Relaxed structures: MgZnO2

In MgZnO2, every O atom was replaced by S or Se. Each began in the structure of MgZnO2, and the atoms and the lattice relaxed within its symmetry.

MgZnS2 (P-4m2), relaxed in PBEsol:
{"group": "P-4m2", "cell": {"a": 3.879, "c": 11.073}, "sites": [["Mg", "2g", 0, 0.5, 0.1326], ["S", "1b", 0.5, 0.5, 0], ["S", "1c", 0.5, 0.5, 0.5], ["S", "2e", 0, 0, 0.265], ["Zn", "2g", 0, 0.5, 0.6174]]}

MgZnSe2 (P-4m2), relaxed in PBEsol:
{"group": "P-4m2", "cell": {"a": 4.076, "c": 11.646}, "sites": [["Mg", "2g", 0, 0.5, 0.1324], ["Se", "1b", 0.5, 0.5, 0], ["Se", "1c", 0.5, 0.5, 0.5], ["Se", "2e", 0, 0, 0.2648], ["Zn", "2g", 0, 0.5, 0.6175]]}
